Zr2Sn2S7Te (Pm)

Zr2Sn2S7Te was modelled from Ti2Sn2S7Te (Pm; itself made from SnS2 by substitution) by replacing Ti by Zr.

How was it computed?
VASP relaxed the cell in PBE+D3(BJ), with PBE PAW potentials (S, Zr_sv, Sn_d, Te), a 450 eV cutoff, Gaussian smearing of 0.1 eV.

Computing times, on virtual CPUs of a shared server
Method | k-points | One run
PBE+D3(BJ) (VASP) | 5×8×3 | 4 min on 2 CPUs
One run is the wall time to compute the 12-atom cell from scratch, at fixed geometry with those k-points, plus any analysis of its bands, orbitals and charges, which differs between methods.

The formation energy's elemental references include the S8 molecule.

What does the calculation predict?
Property | PBE+D3(BJ)
Formation energy (eV/atom) | −0.989
Volume per atom (Å³) | 23.42

It has no band gap in PBE+D3(BJ).

Where are the atoms?
The crystal is monoclinic, Pm (No. 6), with a = 6.377 Å, b = 3.675 Å, c = 11.993 Å, β = 90.4°. Its sites are S 1b (0.840, 1/2, 0.7413), 1a (0.663, 0, 0.2562), 1a (0.995, 0, 0.0184), 1a (0.998, 0, 0.4934), 1a (0.334, 0, 0.7395), 1b (0.168, 1/2, 0.2603), 1b (0.504, 1/2, 0.4951); Zr 1b (0.838, 1/2, 0.1399), 1a (0.325, 0, 0.1432); Sn 1a (0.669, 0, 0.6191), 1b (0.169, 1/2, 0.6152); Te 1b (0.497, 1/2, 0.9785). Sn has 6 S at 2.58 to 2.59 Å.